Computed properties of MnCoNi2 (F-43m)

This crystal was built from FeCoNi2 (F-43m; itself made from Ni3Fe by substitution) by replacing Fe by Mn.

The geometry is from PBEsol (GPAW, 650 eV cutoff) under symmetry constraints. Values from the machine-learned potential SevenNet-l3i5 follow a separate relaxation.

Computing times, on virtual CPUs of a shared server
Method | k-points | One run
PBEsol (GPAW) | 11×11×11 | 2.7 min on 2 CPUs
SevenNet-l3i5 | n/a | under 1 s on 1 CPU
One run is the wall time to compute the 4-atom cell from scratch, at fixed geometry with those k-points, plus any analysis of its bands, orbitals and charges, which differs between methods.

The density of states is a broadened average over interpolated bands, and can be 20% or more from the value at the Fermi level itself. The formation energy's elemental references include antiferromagnetic fcc Mn. The Fermi velocity is from interpolated bands, which at times puts it 10 to 20% too low. Bulk MnCoNi2 was computed with parallel spins. At its relaxed geometry under PBEsol, one antiparallel start ends about 30 meV per magnetic atom higher, and no other order was tried.

Formation energy (eV/atom): PBEsol gives 0.108, SevenNet-l3i5 gives 0.030
Spin moment per atom (μB): PBEsol gives 1.38
Volume per atom (Å³): PBEsol gives 10.94, SevenNet-l3i5 gives 11.01
Density of states at E_F (states/eV per atom): PBEsol gives 1.65
Mean Fermi velocity (10⁵ m/s): PBEsol gives 1.4

It has no band gap in PBEsol, and the states at the Fermi level are mainly Ni d, Co d and Mn d.

At 0 K, SevenNet-l3i5 finds almost no stiffness against one strain. In PBEsol it is unstable against its elements.

The crystal is cubic (F-43m). Its primitive cell in fractional coordinates:
a, b, c = 3.956, 3.956, 3.956 Å; α, β, γ = 60°, 60°, 60°
Mn 0 0 0
Co 0.25 0.25 0.25
Ni 0.75 0.75 0.75
Ni 0.5 0.5 0.5